Relaxed structures: HfZrTi2O8

In HfZrTi2O8, every Ti atom was replaced by Si or Ge. Each began in the structure of HfZrTi2O8, and the atoms and the lattice relaxed within its symmetry.

HfZrTi2O8 (Amm2), unstable to distortion according to a learned potential, relaxed in PBEsol (Quantum ESPRESSO):
{"group": "Amm2", "cell": {"a": 3.477, "b": 6.949, "c": 10.274}, "sites": [["Hf", "2a", 0, 0, 0.5006], ["O", "2b", 0.5, 0, 0.0986], ["O", "2b", 0.5, 0, 0.3371], ["O", "2b", 0.5, 0, 0.5976], ["O", "2b", 0.5, 0, 0.8366], ["O", "4d", 0, 0.2483, 0.6631], ["O", "4d", 0, 0.2491, 0.4019], ["Ti", "4e", 0.5, 0.25, 0.75], ["Zr", "2a", 0, 0, 0.9996]]}

HfZrSi2O8 (Amm2), unstable to distortion according to a learned potential, relaxed in PBEsol (Quantum ESPRESSO):
{"group": "Amm2", "cell": {"a": 3.631, "b": 5.972, "c": 12.431}, "sites": [["Hf", "2a", 0, 0, 0.5329], ["O", "2b", 0.5, 0, 0.0977], ["O", "2b", 0.5, 0, 0.2895], ["O", "2b", 0.5, 0, 0.5985], ["O", "2b", 0.5, 0, 0.7902], ["O", "4d", 0, 0.2462, 0.4339], ["O", "4d", 0, 0.2489, 0.6762], ["Si", "4e", 0.5, 0.2496, 0.2216], ["Zr", "2a", 0, 0, 0.0278]]}

HfZrGe2O8 (Amm2), held on the lattice of HfZrTi2O8, relaxed in PBEsol (Quantum ESPRESSO):
{"group": "Amm2", "cell": {"a": 3.477, "b": 6.95, "c": 10.274}, "sites": [["Ge", "4e", 0.5, 0.2497, 0.7499], ["Hf", "2a", 0, 0, 0.5005], ["O", "2b", 0.5, 0, 0.0945], ["O", "2b", 0.5, 0, 0.334], ["O", "2b", 0.5, 0, 0.5936], ["O", "2b", 0.5, 0, 0.8336], ["O", "4d", 0, 0.2481, 0.6662], ["O", "4d", 0, 0.2492, 0.4059], ["Zr", "2a", 0, 0, 0.9997]]}
